Orthorhombic Ni10SnSiSe4 from first principles

This crystal was built from Ni5SnSe2 (I4/mmm) by replacing 50% of the Sn by Si in an ordered pattern.

We optimised the atoms and lattice with plane-wave r2SCAN+rVV10 in VASP, keeping the symmetry.

Computing times, on virtual CPUs of a shared AMD EPYC server
Method | k-points | One run
r2SCAN+rVV10 (VASP) | 6×6×6 | 5.8 min on 16 CPUs
r2SCAN-L (VASP) | 6×6×6 | 2.6 min on 12 CPUs
One run is the wall time to compute the 16-atom cell from scratch, at fixed geometry with those k-points, plus any analysis of its bands, orbitals and charges, which differs between methods.

The properties listed below are for a state with no moment on Ni. The density of states is a broadened average over interpolated bands, and can be 20% or more from the value at the Fermi level itself. The k-mesh alone can make changes of about 3% in the density of states, so its trend here is hardly resolved.

data_Ni10SnSiSe4
_symmetry_space_group_name_H-M 'Cmmm'
_symmetry_Int_Tables_number 65
_cell_length_a 5.123
_cell_length_b 17.832
_cell_length_c 5.123
_cell_angle_alpha 90
_cell_angle_beta 90
_cell_angle_gamma 90
loop_
_atom_site_label
_atom_site_fract_x
_atom_site_fract_y
_atom_site_fract_z
Ni1 0 0 0
Ni2 0 0.5 0.5
Ni3 0.2588 0.0978 0.2412
Se1 0 0.1789 0
Se2 0 0.3211 0.5
Si1 0 0.5 0
Sn1 0 0 0.5

Its r2SCAN+rVV10 energy of mixing from Ni5SnSe2 and Ni5SiSe2 in the I4/mmm structure is +17 meV/atom.

Property | r2SCAN+rVV10
Formation energy (eV/atom) | −0.342
Volume per atom (Å³) | 14.62
Density of states within 0.4 eV of E_F (states/eV per atom) | 0.57

It has no band gap in r2SCAN+rVV10, and the states at the Fermi level are mainly Ni d.